Relaxed structures: Co2ZrSi2

In Co2ZrSi2, a fraction x of the Co atoms was replaced by Pd. Every composition used one cell of 10 atoms with 4 of these sites, and the atoms and the lattice relaxed.

Co2ZrSi2 (I4/mmm), relaxed in MS-B86bl (VASP):
{"group": "I4/mmm", "cell": {"a": 3.722, "c": 9.599}, "sites": [["Co", "4d", 0, 0.5, 0.25], ["Si", "4e", 0, 0, 0.3777], ["Zr", "2a", 0, 0, 0]]}

Co2ZrSi2 (I4/mmm), relaxed in HISS (our DFT code):
{"group": "I4/mmm", "cell": {"a": 3.702, "c": 9.431}, "sites": [["Co", "4d", 0, 0.5, 0.25], ["Si", "4e", 0, 0, 0.3749], ["Zr", "2a", 0, 0, 0]]}

Co3PdZr2Si4 (C222), relaxed in PBEsol (our DFT code):
{"group": "C222", "cell": {"a": 5.297, "b": 9.778, "c": 5.296}, "sites": [["Co", "2a", 0, 0, 0], ["Co", "2b", 0, 0.5, 0], ["Co", "2c", 0, 0.5, 0.5], ["Pd", "2d", 0, 0, 0.5], ["Si", "8l", 0.2388, 0.3685, 0.239], ["Zr", "4k", 0.25, 0.25, 0.7509]]}

Co3PdZr2Si4 (C222), relaxed in MS-B86bl (VASP):
{"group": "C222", "cell": {"a": 5.314, "b": 9.829, "c": 5.311}, "sites": [["Co", "2a", 0, 0, 0], ["Co", "2b", 0, 0.5, 0], ["Co", "2c", 0, 0.5, 0.5], ["Pd", "2d", 0, 0, 0.5], ["Si", "8l", 0.2389, 0.3681, 0.2391], ["Zr", "4k", 0.25, 0.25, 0.7512]]}

CoPdZrSi2 (F222), relaxed in r2SCAN (our DFT code):
{"group": "F222", "cell": {"a": 5.369, "b": 5.371, "c": 10.061}, "sites": [["Co", "4c", 0.25, 0.25, 0.25], ["Pd", "4d", 0.25, 0.25, 0.75], ["Si", "8g", 0, 0, 0.3856], ["Zr", "4a", 0, 0, 0]]}

CoPdZrSi2 (started in F222), relaxed in PBEsol (our DFT code):
{"group": "I-4m2", "cell": {"a": 3.779, "c": 10.022}, "sites": [["Co", "2d", 0, 0.5, 0.75], ["Pd", "2c", 0, 0.5, 0.25], ["Si", "4e", 0, 0, 0.3855], ["Zr", "2a", 0, 0, 0]]}

CoPdZrSi2 (started in F222), relaxed in MS-B86bl (VASP):
{"group": "I-4m2", "cell": {"a": 3.792, "c": 10.071}, "sites": [["Co", "2d", 0, 0.5, 0.75], ["Pd", "2c", 0, 0.5, 0.25], ["Si", "4e", 0, 0, 0.3859], ["Zr", "2a", 0, 0, 0]]}

CoPdZrSi2 (F222), relaxed in HISS (our DFT code):
{"group": "F222", "cell": {"a": 5.321, "b": 5.328, "c": 10.023}, "sites": [["Co", "4c", 0.25, 0.25, 0.25], ["Pd", "4d", 0.25, 0.25, 0.75], ["Si", "8g", 0, 0, 0.3857], ["Zr", "4a", 0, 0, 0]]}

CoPdZrSi2 (F222), relaxed in HSE06 (our DFT code):
{"group": "F222", "cell": {"a": 5.327, "b": 5.329, "c": 10.099}, "sites": [["Co", "4c", 0.25, 0.25, 0.25], ["Pd", "4d", 0.25, 0.25, 0.75], ["Si", "8g", 0, 0, 0.386], ["Zr", "4a", 0, 0, 0]]}

CoPd3Zr2Si4 (C222), spin-polarized, relaxed in PBEsol (our DFT code):
{"group": "C222", "cell": {"a": 5.452, "b": 10.061, "c": 5.45}, "sites": [["Co", "2a", 0, 0, 0], ["Pd", "2b", 0, 0.5, 0], ["Pd", "2c", 0, 0.5, 0.5], ["Pd", "2d", 0, 0, 0.5], ["Si", "8l", 0.2382, 0.1366, 0.2386], ["Zr", "4k", 0.25, 0.25, 0.7519]]}

CoPd3Zr2Si4 (C222), spin-polarized, relaxed in MS-B86bl (VASP):
{"group": "C222", "cell": {"a": 5.515, "b": 10.006, "c": 5.521}, "sites": [["Co", "2c", 0, 0.5, 0.5], ["Pd", "2a", 0, 0, 0], ["Pd", "2b", 0, 0.5, 0], ["Pd", "2d", 0, 0, 0.5], ["Si", "8l", 0.24, 0.3645, 0.2592], ["Zr", "4k", 0.25, 0.25, 0.7437]]}

Pd2ZrSi2 (I4/mmm), relaxed in MS-B86bl (VASP):
{"group": "I4/mmm", "cell": {"a": 3.942, "c": 10.141}, "sites": [["Pd", "4d", 0, 0.5, 0.25], ["Si", "4e", 0, 0, 0.3877], ["Zr", "2a", 0, 0, 0]]}

Pd2ZrSi2 (started in I4/mmm), relaxed in HISS (our DFT code):
{"group": "Fmmm", "cell": {"a": 5.552, "b": 5.555, "c": 10.112}, "sites": [["Pd", "8f", 0.25, 0.25, 0.25], ["Si", "8i", 0, 0, 0.388], ["Zr", "4a", 0, 0, 0]]}

Pd2ZrSi2 (started in I4/mmm), relaxed in HSE06 (our DFT code):
{"group": "Fmmm", "cell": {"a": 5.564, "b": 5.565, "c": 10.147}, "sites": [["Pd", "8f", 0.25, 0.25, 0.25], ["Si", "8i", 0, 0, 0.3879], ["Zr", "4a", 0, 0, 0]]}
